Relaxed structures: CuCrO2

A uniaxial stress strained CuCrO2 along [100]. Positive strain is tensile. The atoms and the rest of the lattice relaxed, so that the only stress is the imposed one.

CuCrO2 (Cmcm), -3% uniaxial strain along [100], spin-polarized, relaxed in PBEsol (our DFT code):
{"group": "Cmcm", "cell": {"a": 2.869, "b": 4.948, "c": 11.58}, "sites": [["Cr", "4a", 0, 0, 0], ["Cu", "4c", 0, 0.3382, 0.25], ["O", "8f", 0, 0.3363, 0.0912]]}

CuCrO2 (Cmcm), -3% uniaxial strain along [100], spin-polarized, relaxed in optPBE-vdW (VASP):
{"group": "Cmcm", "cell": {"a": 2.921, "b": 5.118, "c": 11.705}, "sites": [["Cr", "4a", 0, 0, 0], ["Cu", "4c", 0, 0.3356, 0.25], ["O", "8f", 0, 0.334, 0.0898]]}

CuCrO2 (Cmcm), -3% uniaxial strain along [100], spin-polarized, relaxed in r2SCAN (our DFT code):
{"group": "Cmcm", "cell": {"a": 2.893, "b": 5.119, "c": 11.489}, "sites": [["Cr", "4a", 0, 0, 0], ["Cu", "4c", 0, 0.3337, 0.25], ["O", "8f", 0, 0.3325, 0.0898]]}

CuCrO2 (Cmcm), -1.5% uniaxial strain along [100], spin-polarized, relaxed in PBEsol (our DFT code):
{"group": "Cmcm", "cell": {"a": 2.914, "b": 4.935, "c": 11.536}, "sites": [["Cr", "4a", 0, 0, 0], ["Cu", "4c", 0, 0.3397, 0.25], ["O", "8f", 0, 0.3382, 0.0908]]}

CuCrO2 (Cmcm), -1.5% uniaxial strain along [100], spin-polarized, relaxed in optPBE-vdW (VASP):
{"group": "Cmcm", "cell": {"a": 2.966, "b": 5.103, "c": 11.665}, "sites": [["Cr", "4a", 0, 0, 0], ["Cu", "4c", 0, 0.3374, 0.25], ["O", "8f", 0, 0.3357, 0.0894]]}

CuCrO2 (Cmcm), -1.5% uniaxial strain along [100], spin-polarized, relaxed in r2SCAN (our DFT code):
{"group": "Cmcm", "cell": {"a": 2.937, "b": 5.102, "c": 11.453}, "sites": [["Cr", "4a", 0, 0, 0], ["Cu", "4c", 0, 0.3351, 0.25], ["O", "8f", 0, 0.3343, 0.0894]]}

CuCrO2 (Cmcm), +1.5% uniaxial strain along [100], spin-polarized, relaxed in PBEsol (our DFT code):
{"group": "Cmcm", "cell": {"a": 3.002, "b": 4.911, "c": 11.45}, "sites": [["Cr", "4a", 0, 0, 0], ["Cu", "4c", 0, 0.3424, 0.25], ["O", "8f", 0, 0.3416, 0.0899]]}

CuCrO2 (Cmcm), +1.5% uniaxial strain along [100], spin-polarized, relaxed in optPBE-vdW (VASP):
{"group": "Cmcm", "cell": {"a": 3.056, "b": 5.075, "c": 11.587}, "sites": [["Cr", "4a", 0, 0, 0], ["Cu", "4c", 0, 0.3394, 0.25], ["O", "8f", 0, 0.3388, 0.0886]]}

CuCrO2 (Cmcm), +1.5% uniaxial strain along [100], spin-polarized, relaxed in r2SCAN (our DFT code):
{"group": "Cmcm", "cell": {"a": 3.027, "b": 5.07, "c": 11.382}, "sites": [["Cr", "4a", 0, 0, 0], ["Cu", "4c", 0, 0.3374, 0.25], ["O", "8f", 0, 0.3374, 0.0886]]}

CuCrO2 (Cmcm), +3% uniaxial strain along [100], spin-polarized, relaxed in PBEsol (our DFT code):
{"group": "Cmcm", "cell": {"a": 3.047, "b": 4.899, "c": 11.408}, "sites": [["Cr", "4a", 0, 0, 0], ["Cu", "4c", 0, 0.3435, 0.25], ["O", "8f", 0, 0.3432, 0.0895]]}

CuCrO2 (Cmcm), +3% uniaxial strain along [100], spin-polarized, relaxed in optPBE-vdW (VASP):
{"group": "Cmcm", "cell": {"a": 3.102, "b": 5.06, "c": 11.552}, "sites": [["Cr", "4a", 0, 0, 0], ["Cu", "4c", 0, 0.3404, 0.25], ["O", "8f", 0, 0.3402, 0.0882]]}

CuCrO2 (Cmcm), +3% uniaxial strain along [100], spin-polarized, relaxed in r2SCAN (our DFT code):
{"group": "Cmcm", "cell": {"a": 3.072, "b": 5.054, "c": 11.348}, "sites": [["Cr", "4a", 0, 0, 0], ["Cu", "4c", 0, 0.3384, 0.25], ["O", "8f", 0, 0.3388, 0.0883]]}

CuCrO2 (Cmcm), +3% uniaxial strain along [100], other dimensions held, spin-polarized, relaxed in PBEsol (our DFT code):
{"group": "Cmcm", "cell": {"a": 3.047, "b": 4.923, "c": 11.492}, "sites": [["Cr", "4a", 0, 0, 0], ["Cu", "4c", 0, 0.343, 0.25], ["O", "8f", 0, 0.3425, 0.0895]]}

CuCrO2 (Cmcm), +3% uniaxial strain along [100], other dimensions held, spin-polarized, relaxed in optPBE-vdW (VASP):
{"group": "Cmcm", "cell": {"a": 3.102, "b": 5.09, "c": 11.626}, "sites": [["Cr", "4a", 0, 0, 0], ["Cu", "4c", 0, 0.34, 0.25], ["O", "8f", 0, 0.3395, 0.0882]]}

CuCrO2 (Cmcm), +3% uniaxial strain along [100], other dimensions held, spin-polarized, relaxed in r2SCAN (our DFT code):
{"group": "Cmcm", "cell": {"a": 3.072, "b": 5.086, "c": 11.417}, "sites": [["Cr", "4a", 0, 0, 0], ["Cu", "4c", 0, 0.3381, 0.25], ["O", "8f", 0, 0.3381, 0.0882]]}
